Relaxed structures: TlSbSTe

In TlSbSTe, every S atom was replaced by O or Se. Each began in the structure of TlSbSTe, and the atoms and the lattice relaxed within its symmetry.

TlSbSTe (Pmm2), unstable to distortion according to a learned potential, relaxed in rVV10:
{"group": "Pmm2", "cell": {"a": 4.363, "b": 6.183, "c": 13.39}, "sites": [["S", "1b", 0, 0.5, 0.6789], ["S", "1c", 0.5, 0, 0.1733], ["S", "1c", 0.5, 0, 0.4961], ["Sb", "1d", 0.5, 0.5, 0.1588], ["Sb", "1d", 0.5, 0.5, 0.503], ["Sb", "1d", 0.5, 0.5, 0.8006], ["Te", "1b", 0, 0.5, 0.0043], ["Te", "1b", 0, 0.5, 0.3511], ["Te", "1c", 0.5, 0, 0.8358], ["Tl", "1a", 0, 0, 0.0201], ["Tl", "1a", 0, 0, 0.3322], ["Tl", "1a", 0, 0, 0.6459]]}

TlSbSeTe (Pmm2), held on the lattice of TlSbSTe, relaxed in rVV10:
{"group": "Pmm2", "cell": {"a": 4.363, "b": 6.184, "c": 13.391}, "sites": [["Sb", "1d", 0.5, 0.5, 0.1658], ["Sb", "1d", 0.5, 0.5, 0.5075], ["Sb", "1d", 0.5, 0.5, 0.8201], ["Se", "1b", 0, 0.5, 0.6629], ["Se", "1c", 0.5, 0, 0.1711], ["Se", "1c", 0.5, 0, 0.4967], ["Te", "1b", 0, 0.5, 0.3394], ["Te", "1b", 0, 0.5, 0.9975], ["Te", "1c", 0.5, 0, 0.8351], ["Tl", "1a", 0, 0, 0.0128], ["Tl", "1a", 0, 0, 0.3352], ["Tl", "1a", 0, 0, 0.6558]]}
